Relaxed structures: AlB2N3

The amount of In in AlB2N3 was varied, by putting it in place of one Al atom in cells of 48 and 24 atoms. In each cell the atoms and the lattice relaxed.

AlB2N3 (P63mc), relaxed in MS2 (VASP):
{"group": "P6_3mc", "cell": {"a": 2.74, "c": 13.589}, "sites": [["Al", "2b", "1/3", "2/3", 0.5012], ["B", "2b", "1/3", "2/3", 0.1701], ["B", "2b", "1/3", "2/3", 0.8237], ["N", "2b", "1/3", "2/3", 0.0581], ["N", "2b", "1/3", "2/3", 0.3624], ["N", "2b", "1/3", "2/3", 0.7094]]}

AlB2N3 (P63mc), relaxed in sX-LDA (VASP):
{"group": "P6_3mc", "cell": {"a": 2.706, "c": 13.406}, "sites": [["Al", "2b", "1/3", "2/3", 0.5013], ["B", "2b", "1/3", "2/3", 0.1701], ["B", "2b", "1/3", "2/3", 0.824], ["N", "2b", "1/3", "2/3", 0.0575], ["N", "2b", "1/3", "2/3", 0.3628], ["N", "2b", "1/3", "2/3", 0.7093]]}

In substituting for Al in AlB2N3 (P63mc), 12.5% In, relaxed in r2SCAN (our DFT code):
{"group": "P3m1", "cell": {"a": 5.523, "c": 13.753}, "sites": [["Al", "1c", "2/3", "1/3", 0.0014], ["Al", "3d", 0.0011, 0.5005, 0.5044], ["Al", "3d", 0.1667, 0.3334, 0.0011], ["B", "1a", 0, 0, 0.1666], ["B", "1a", 0, 0, 0.8251], ["B", "1c", "2/3", "1/3", 0.3226], ["B", "1c", "2/3", "1/3", 0.673], ["B", "3d", 0.0014, 0.5007, 0.1671], ["B", "3d", 0.1674, 0.3349, 0.3181], ["B", "3d", 0.1675, 0.335, 0.674], ["B", "3d", 0.5006, 0.0011, 0.8257], ["In", "1a", 0, 0, 0.4901], ["N", "1a", 0, 0, 0.0569], ["N", "1a", 0, 0, 0.3453], ["N", "1a", 0, 0, 0.7121], ["N", "1c", "2/3", "1/3", 0.2084], ["N", "1c", "2/3", "1/3", 0.5598], ["N", "1c", "2/3", "1/3", 0.8648], ["N", "3d", 0.0002, 0.5001, 0.362], ["N", "3d", 0.1665, 0.333, 0.8644], ["N", "3d", 0.1689, 0.3377, 0.2059], ["N", "3d", 0.176, 0.352, 0.5653], ["N", "3d", 0.5001, 0.0003, 0.0567], ["N", "3d", 0.5008, 0.0015, 0.7134]]}

In substituting for Al in AlB2N3 (P63mc), 12.5% In, relaxed in PBEsol (our DFT code):
{"group": "P3m1", "cell": {"a": 5.506, "c": 13.781}, "sites": [["Al", "1c", "2/3", "1/3", 0.0009], ["Al", "3d", 0.0009, 0.5005, 0.5036], ["Al", "3d", 0.1667, 0.3334, 0.0007], ["B", "1a", 0, 0, 0.1673], ["B", "1a", 0, 0, 0.8251], ["B", "1c", "2/3", "1/3", 0.3224], ["B", "1c", "2/3", "1/3", 0.6732], ["B", "3d", 0.0012, 0.5006, 0.1677], ["B", "3d", 0.1674, 0.3348, 0.6745], ["B", "3d", 0.1676, 0.3353, 0.3182], ["B", "3d", 0.5005, 0.0011, 0.8256], ["In", "1a", 0, 0, 0.49], ["N", "1a", 0, 0, 0.0577], ["N", "1a", 0, 0, 0.3452], ["N", "1a", 0, 0, 0.7121], ["N", "1c", "2/3", "1/3", 0.2084], ["N", "1c", "2/3", "1/3", 0.5606], ["N", "1c", "2/3", "1/3", 0.864], ["N", "3d", 0.0004, 0.5002, 0.3611], ["N", "3d", 0.1665, 0.333, 0.8636], ["N", "3d", 0.1687, 0.3374, 0.206], ["N", "3d", 0.1759, 0.3518, 0.5659], ["N", "3d", 0.5002, 0.0003, 0.0575], ["N", "3d", 0.5007, 0.0015, 0.7133]]}

In substituting for Al in AlB2N3 (P63mc), 12.5% In, relaxed in LDA (Quantum ESPRESSO):
{"group": "P3m1", "cell": {"a": 5.468, "c": 13.702}, "sites": [["Al", "1c", "2/3", "1/3", 0.0007], ["Al", "3d", 0.001, 0.5005, 0.5033], ["Al", "3d", 0.1667, 0.3334, 0.0005], ["B", "1a", 0, 0, 0.1674], ["B", "1a", 0, 0, 0.8251], ["B", "1c", "2/3", "1/3", 0.3225], ["B", "1c", "2/3", "1/3", 0.6731], ["B", "3d", 0.0011, 0.5005, 0.1678], ["B", "3d", 0.1674, 0.3348, 0.6745], ["B", "3d", 0.1676, 0.3352, 0.3184], ["B", "3d", 0.5005, 0.001, 0.8256], ["In", "1a", 0, 0, 0.4901], ["N", "1a", 0, 0, 0.0578], ["N", "1a", 0, 0, 0.3456], ["N", "1a", 0, 0, 0.7121], ["N", "1c", "2/3", "1/3", 0.2085], ["N", "1c", "2/3", "1/3", 0.5606], ["N", "1c", "2/3", "1/3", 0.8639], ["N", "3d", 0.0004, 0.5002, 0.3611], ["N", "3d", 0.1665, 0.333, 0.8635], ["N", "3d", 0.1687, 0.3373, 0.2061], ["N", "3d", 0.1755, 0.3509, 0.5658], ["N", "3d", 0.5002, 0.0003, 0.0576], ["N", "3d", 0.5007, 0.0014, 0.7132]]}

In substituting for Al in AlB2N3 (P63mc), 12.5% In, relaxed in MS2 (VASP):
{"group": "P3m1", "cell": {"a": 5.505, "c": 13.762}, "sites": [["Al", "1c", "2/3", "1/3", 0.0011], ["Al", "3d", 0.0009, 0.5004, 0.504], ["Al", "3d", 0.1667, 0.3334, 0.0009], ["B", "1a", 0, 0, 0.1671], ["B", "1a", 0, 0, 0.8252], ["B", "1c", "2/3", "1/3", 0.3226], ["B", "1c", "2/3", "1/3", 0.6734], ["B", "3d", 0.0013, 0.5007, 0.1674], ["B", "3d", 0.1674, 0.3349, 0.6746], ["B", "3d", 0.1676, 0.3352, 0.318], ["B", "3d", 0.5006, 0.0011, 0.8258], ["In", "1a", 0, 0, 0.4899], ["N", "1a", 0, 0, 0.0571], ["N", "1a", 0, 0, 0.3446], ["N", "1a", 0, 0, 0.7121], ["N", "1c", "2/3", "1/3", 0.2083], ["N", "1c", "2/3", "1/3", 0.5601], ["N", "1c", "2/3", "1/3", 0.8645], ["N", "3d", 0.0004, 0.5002, 0.3614], ["N", "3d", 0.1665, 0.333, 0.864], ["N", "3d", 0.1689, 0.3378, 0.2057], ["N", "3d", 0.1765, 0.353, 0.5657], ["N", "3d", 0.5002, 0.0003, 0.0569], ["N", "3d", 0.5007, 0.0015, 0.7135]]}

In substituting for Al in AlB2N3 (P63mc), 12.5% In, relaxed in HSE06 (VASP):
{"group": "P3m1", "cell": {"a": 5.5, "c": 13.722}, "sites": [["Al", "1c", "2/3", "1/3", 0.0011], ["Al", "3d", 0.0012, 0.5006, 0.5042], ["Al", "3d", 0.1667, 0.3334, 0.001], ["B", "1a", 0, 0, 0.1672], ["B", "1a", 0, 0, 0.8252], ["B", "1c", "2/3", "1/3", 0.3226], ["B", "1c", "2/3", "1/3", 0.6732], ["B", "3d", 0.0012, 0.5006, 0.1675], ["B", "3d", 0.1675, 0.335, 0.6744], ["B", "3d", 0.1675, 0.3351, 0.3182], ["B", "3d", 0.5005, 0.001, 0.8257], ["In", "1a", 0, 0, 0.4901], ["N", "1a", 0, 0, 0.0571], ["N", "1a", 0, 0, 0.3455], ["N", "1a", 0, 0, 0.712], ["N", "1c", "2/3", "1/3", 0.2083], ["N", "1c", "2/3", "1/3", 0.5599], ["N", "1c", "2/3", "1/3", 0.8644], ["N", "3d", 0.0003, 0.5001, 0.3616], ["N", "3d", 0.1665, 0.333, 0.8639], ["N", "3d", 0.1687, 0.3375, 0.2058], ["N", "3d", 0.1758, 0.3516, 0.5653], ["N", "3d", 0.5002, 0.0003, 0.057], ["N", "3d", 0.5007, 0.0014, 0.7132]]}

In substituting for Al in AlB2N3 (P63mc), 25% In, relaxed in r2SCAN (our DFT code):
24
Lattice="2.7729 0 0 -1.3865 2.4014 0 0 0 27.8077" pbc="T T T"
N 0 1.601 0.607
B 0 1.601 2.12
N 1.386 0.8 2.664
B 1.386 0.8 4.218
N 0 1.601 4.72
In 0 1.601 6.892
N 1.386 0.8 8.107
B 1.386 0.8 9.594
N 0 1.601 10.134
B 0 1.601 11.678
N 1.386 0.8 12.216
Al 1.386 0.8 14.093
N 0 1.601 14.856
B 0 1.601 16.368
N 1.386 0.8 16.914
B 1.386 0.8 18.458
N 0 1.601 18.995
Al 0 1.601 20.872
N 1.386 0.8 21.635
B 1.386 0.8 23.147
N 0 1.601 23.693
B 0 1.601 25.237
N 1.386 0.8 25.774
Al 1.386 0.8 27.651

In substituting for Al in AlB2N3 (P63mc), 25% In, relaxed in PBEsol (our DFT code):
24
Lattice="2.7622 0 0 -1.3811 2.3921 0 0 0 27.8903" pbc="T T T"
N 0 1.595 0.616
B 0 1.595 2.13
N 1.381 0.797 2.668
B 1.381 0.797 4.226
N 0 1.595 4.716
In 0 1.595 6.9
N 1.381 0.797 8.145
B 1.381 0.797 9.633
N 0 1.595 10.169
B 0 1.595 11.717
N 1.381 0.797 12.244
Al 1.381 0.797 14.132
N 0 1.595 14.913
B 0 1.595 16.427
N 1.381 0.797 16.966
B 1.381 0.797 18.514
N 0 1.595 19.041
Al 0 1.595 20.929
N 1.381 0.797 21.709
B 1.381 0.797 23.224
N 0 1.595 23.762
B 0 1.595 25.311
N 1.381 0.797 25.838
Al 1.381 0.797 27.725

In substituting for Al in AlB2N3 (P63mc), 25% In, relaxed in LDA (Quantum ESPRESSO):
24
Lattice="2.743 0 0 -1.3715 2.3755 0 0 0 27.7145" pbc="T T T"
N 0 1.584 0.619
B 0 1.584 2.125
N 1.371 0.792 2.659
B 1.371 0.792 4.209
N 0 1.584 4.696
In 0 1.584 6.856
N 1.371 0.792 8.085
B 1.371 0.792 9.565
N 0 1.584 10.097
B 0 1.584 11.637
N 1.371 0.792 12.16
Al 1.371 0.792 14.035
N 0 1.584 14.815
B 0 1.584 16.321
N 1.371 0.792 16.856
B 1.371 0.792 18.397
N 0 1.584 18.919
Al 0 1.584 20.794
N 1.371 0.792 21.574
B 1.371 0.792 23.08
N 0 1.584 23.615
B 0 1.584 25.156
N 1.371 0.792 25.678
Al 1.371 0.792 27.553

In substituting for Al in AlB2N3 (P63mc), 25% In, relaxed in MS2 (VASP):
24
Lattice="2.7593 0 0 -1.3797 2.3896 0 0 0 27.9051" pbc="T T T"
N 0 1.593 0.59
B 0 1.593 2.108
N 1.38 0.797 2.643
B 1.38 0.797 4.202
N 0 1.593 4.688
In 0 1.593 6.896
N 1.38 0.797 8.165
B 1.38 0.797 9.657
N 0 1.593 10.193
B 0 1.593 11.742
N 1.38 0.797 12.274
Al 1.38 0.797 14.158
N 0 1.593 14.928
B 0 1.593 16.447
N 1.38 0.797 16.985
B 1.38 0.797 18.534
N 0 1.593 19.064
Al 0 1.593 20.947
N 1.38 0.797 21.716
B 1.38 0.797 23.235
N 0 1.593 23.772
B 0 1.593 25.319
N 1.38 0.797 25.848
Al 1.38 0.797 27.727

In substituting for Al in AlB2N3 (P63mc), 25% In, relaxed in HSE06 (VASP):
24
Lattice="2.7642 0 0 -1.3821 2.3939 0 0 0 27.725" pbc="T T T"
N 0 1.596 0.615
B 0 1.596 2.127
N 1.382 0.798 2.665
B 1.382 0.798 4.215
N 0 1.596 4.717
In 0 1.596 6.872
N 1.382 0.798 8.071
B 1.382 0.798 9.561
N 0 1.596 10.092
B 0 1.596 11.635
N 1.382 0.798 12.166
Al 1.382 0.798 14.042
N 0 1.596 14.809
B 0 1.596 16.32
N 1.382 0.798 16.859
B 1.382 0.798 18.401
N 0 1.596 18.932
Al 0 1.596 20.808
N 1.382 0.798 21.574
B 1.382 0.798 23.086
N 0 1.596 23.625
B 0 1.596 25.167
N 1.382 0.798 25.697
Al 1.382 0.798 27.573
